Relaxed structures: MgTiCuIn

The outermost plane of In on both faces of a (110) film of MgTiCuIn was replaced by Al, Ga or Sn. The film has 20 atoms in its cell. They relaxed, at the in-plane lattice that an earlier step gave it.

A (110) film of MgTiCuIn, about 11 Å thick, relaxed in PBEsol:
20
Lattice="7.5479 0 0 0 4.2725 0 0 0 21.5214" pbc="T T F"
In 5.154 0 6.296
Mg 0.001 2.136 6.258
Cu 1.681 0 6.709
Ti 3.137 2.136 6.719
Mg 7.486 0 8.594
In 5.311 2.136 8.57
Ti 3.223 0 8.706
Cu 1.583 2.136 8.651
Cu 1.603 0 10.761
In 5.282 0 10.761
Ti 3.166 2.136 10.761
Mg 7.505 2.136 10.761
Ti 3.223 0 12.815
Mg 7.486 0 12.927
Cu 1.583 2.136 12.871
In 5.311 2.136 12.952
Cu 1.681 0 14.812
Ti 3.137 2.136 14.802
In 5.154 0 15.225
Mg 0.001 2.136 15.264

A (110) film of MgTiCuIn, about 11 Å thick, relaxed in r2SCAN:
20
Lattice="7.5479 0 0 0 4.2725 0 0 0 21.5214" pbc="T T F"
In 5.172 0 6.227
Mg 7.524 2.136 6.222
Cu 1.664 0 6.681
Ti 3.147 2.136 6.653
In 5.318 2.136 8.543
Mg 7.483 0 8.58
Cu 1.575 2.136 8.606
Ti 3.232 0 8.673
Cu 1.603 0 10.761
In 5.286 0 10.761
Ti 3.169 2.136 10.761
Mg 7.518 2.136 10.761
Ti 3.232 0 12.849
Mg 7.483 0 12.942
Cu 1.575 2.136 12.916
In 5.318 2.136 12.978
Cu 1.664 0 14.84
Ti 3.147 2.136 14.868
In 5.172 0 15.294
Mg 7.524 2.136 15.299

A (110) film of MgTiCuIn, about 11 Å thick, with Al for the outermost In, spin-polarized, relaxed in PBEsol:
20
Lattice="7.5479 0 0 0 4.2725 0 0 0 22.0061" pbc="T T F"
Mg 7.501 2.136 6.53
Al 5.091 0 6.801
Cu 1.692 0 6.939
Ti 3.178 2.136 6.946
Mg 7.496 0 8.828
In 5.32 2.136 8.805
Ti 3.226 0 8.936
Cu 1.6 2.136 8.889
Cu 1.603 0 11.003
In 5.296 0 11.003
Ti 3.186 2.136 11.003
Mg 7.514 2.136 11.003
Ti 3.226 0 13.07
Cu 1.6 2.136 13.117
Mg 7.496 0 13.178
In 5.32 2.136 13.201
Cu 1.692 0 15.067
Ti 3.178 2.136 15.06
Al 5.091 0 15.205
Mg 7.501 2.136 15.476

A (110) film of MgTiCuIn, about 11 Å thick, with Al for the outermost In, spin-polarized, relaxed in r2SCAN (doubtful):
20
Lattice="7.5479 0 0 0 4.2725 0 0 0 22.0061" pbc="T T F"
Mg 7.465 2.136 6.491
Al 5.164 0 6.756
Cu 1.643 0 6.877
Ti 3.199 2.136 6.899
Mg 7.502 0 8.807
In 5.35 2.136 8.775
Ti 3.215 0 8.876
Cu 1.573 2.136 8.863
Cu 1.587 0 11.003
In 5.315 0 11.003
Ti 3.165 2.136 11.003
Mg 7.516 2.136 11.003
Ti 3.215 0 13.13
Cu 1.573 2.136 13.143
Mg 7.502 0 13.199
In 5.35 2.136 13.231
Cu 1.643 0 15.129
Ti 3.199 2.136 15.107
Al 5.164 0 15.25
Mg 7.465 2.136 15.515

A (110) film of MgTiCuIn, about 11 Å thick, with Ga for the outermost In, spin-polarized, relaxed in PBEsol:
20
Lattice="7.5479 0 0 0 4.2725 0 0 0 22.0061" pbc="T T F"
Mg 7.487 2.136 6.545
Ga 5.041 0 6.8
Ti 3.216 2.136 6.94
Cu 1.697 0 6.955
Mg 7.489 0 8.831
In 5.33 2.136 8.822
Ti 3.228 0 8.946
Cu 1.601 2.136 8.869
Cu 1.608 0 11.003
In 5.303 0 11.003
Ti 3.184 2.136 11.003
Mg 7.532 2.136 11.003
Ti 3.228 0 13.06
Cu 1.601 2.136 13.137
Mg 7.489 0 13.175
In 5.33 2.136 13.184
Cu 1.697 0 15.052
Ti 3.216 2.136 15.066
Ga 5.041 0 15.206
Mg 7.487 2.136 15.461

A (110) film of MgTiCuIn, about 11 Å thick, with Ga for the outermost In, spin-polarized, relaxed in r2SCAN (doubtful):
20
Lattice="7.5479 0 0 0 4.2725 0 0 0 22.0061" pbc="T T F"
Mg 7.421 2.136 6.507
Ga 5.136 0 6.757
Cu 1.648 0 6.896
Ti 3.24 2.136 6.895
Mg 7.496 0 8.814
Cu 1.571 2.136 8.828
In 5.356 2.136 8.802
Ti 3.224 0 8.881
Cu 1.599 0 11.003
In 5.32 0 11.003
Ti 3.164 2.136 11.003
Mg 7.54 2.136 11.003
Ti 3.224 0 13.125
Mg 7.496 0 13.192
Cu 1.571 2.136 13.178
In 5.356 2.136 13.204
Cu 1.648 0 15.11
Ti 3.24 2.136 15.111
Ga 5.136 0 15.249
Mg 7.421 2.136 15.5

A (110) film of MgTiCuIn, about 11 Å thick, with Sn for the outermost In, spin-polarized, relaxed in PBEsol:
20
Lattice="7.5479 0 0 0 4.2725 0 0 0 22.0061" pbc="T T F"
Sn 5.12 0 6.539
Mg 0.002 2.136 6.505
Cu 1.692 0 6.917
Ti 3.157 2.136 6.907
Mg 7.487 0 8.82
In 5.317 2.136 8.828
Ti 3.205 0 8.938
Cu 1.593 2.136 8.894
Cu 1.605 0 11.003
In 5.266 0 11.003
Ti 3.175 2.136 11.003
Mg 7.516 2.136 11.003
Ti 3.205 0 13.069
Cu 1.593 2.136 13.112
Mg 7.487 0 13.186
In 5.317 2.136 13.178
Cu 1.692 0 15.089
Ti 3.157 2.136 15.099
Sn 5.12 0 15.467
Mg 0.002 2.136 15.501

A (110) film of MgTiCuIn, about 11 Å thick, with Sn for the outermost In, spin-polarized, relaxed in r2SCAN (doubtful):
20
Lattice="7.5479 0 0 0 4.2725 0 0 0 22.0061" pbc="T T F"
Sn 5.193 0 6.485
Mg 7.522 2.136 6.467
Cu 1.641 0 6.873
Ti 3.184 2.136 6.868
Mg 7.49 0 8.807
In 5.342 2.136 8.806
Ti 3.193 0 8.883
Cu 1.559 2.136 8.857
Cu 1.593 0 11.003
In 5.29 0 11.003
Ti 3.156 2.136 11.003
Mg 7.521 2.136 11.003
Ti 3.193 0 13.124
Cu 1.559 2.136 13.149
Mg 7.49 0 13.199
In 5.342 2.136 13.2
Cu 1.641 0 15.133
Ti 3.184 2.136 15.138
Sn 5.193 0 15.521
Mg 7.522 2.136 15.539
